Relaxed structures: Sn2PtS3Se3

Sheets with different numbers of (001) layers were taken from layered Sn2PtS3Se3, stacked as in the bulk. Indices refer to the conventional cell of the ordered crystal (Cm). Each sheet stands free in vacuum, and its atoms and in-plane lattice relaxed.

A sheet of Sn2PtS3Se3 (Cm), 1 layer, relaxed in r2SCAN+rVV10:
9
Lattice="3.6904 0 0 -1.8452 9.5225 0 0 0 16.2622" pbc="T T F"
Se 1.845 7.541 6.552
S 0 4.189 6.697
S 1.845 0.961 6.887
Pt 0 0.001 8.117
Sn 0 6.356 8.076
Sn 1.845 3.165 8.2
S 0 8.583 9.349
Se 0 1.945 9.702
Se 1.845 5.349 9.756

A sheet of Sn2PtS3Se3 (Cm), 2 layers, relaxed in r2SCAN+rVV10:
18
Lattice="3.6959 0 0 -1.848 9.5389 0 0 0 21.9904" pbc="T T F"
Se 1.848 7.559 6.44
S 0 4.181 6.594
S 1.848 0.955 6.792
Sn 0 6.364 7.953
Pt 1.848 9.532 8.019
Sn 1.848 3.158 8.101
S 0 8.589 9.244
Se 0 1.935 9.609
Se 1.848 5.356 9.63
Se 1.848 7.556 12.374
S 0 4.161 12.544
S 1.848 0.944 12.727
Sn 0 6.351 13.894
Pt 1.848 9.522 13.951
Sn 1.848 3.143 14.054
S 0 8.572 15.174
Se 0 1.923 15.55
Se 1.848 5.35 15.577
